Crystal record: Ta2Nb2V2C5N (Pm)

Ta2Nb2V2C5N was modelled from TaNbVN3 (P-6; itself made from TaN by substitution) by replacing 83.3% of the N by C in an ordered pattern.

How was it computed?
PBEsol: plane-wave DFT (Quantum ESPRESSO), gave the structure
PET-OMat-S: machine-learned potential, relaxed for itself

Computing times, on virtual CPUs of a shared server
Method | k-points | One run
PBEsol (Quantum ESPRESSO) | 7×7×6 | 2.9 min on 16 CPUs
PET-OMat-S | n/a | under 1 s on 1 CPU
One run is the wall time to compute the 12-atom cell from scratch, at fixed geometry with those k-points, plus any analysis of its bands, orbitals and charges, which differs between methods.

The density of states is a broadened average over interpolated bands, and can be 20% or more from the value at the Fermi level itself. The formation energy's elemental references include diamond-cubic C.

Where are the atoms?
Monoclinic, Pm (No. 6), with a = 5.032 Å, b = 5.828 Å, c = 5.040 Å, β = 118.1°
N 1a (0.589, 0, 0.601)
C 1b (0.573, 1/2, 0.590), 1a (0.017, 0, 0.417), 1b (0.021, 1/2, 0.439), 1a (0.403, 0, 0.989), 1b (0.425, 1/2, 0.990)
V 2c (0.332, 0.247, 0.668)
Nb 2c (0.667, 0.250, 0.333)
Ta 1a (0.987, 0, 0.987), 1b (0.988, 1/2, 0.987)

What does the calculation predict?
Property | PBEsol | PET-OMat-S
Formation energy (eV/atom) | −0.242 | −0.207
Volume per atom (Å³) | 10.87 | 11.33
Bulk modulus (GPa) | n/a | 250
Density of states within 0.4 eV of E_F (states/eV per atom) | 0.47 | n/a

It has no band gap in PBEsol, and the states at the Fermi level are mainly Ta d, C p and V d.

What is known of its stability?
At 0 K, PET-OMat-S finds it unstable, with imaginary vibration in a supercell of 48 atoms (down to 37i cm⁻¹).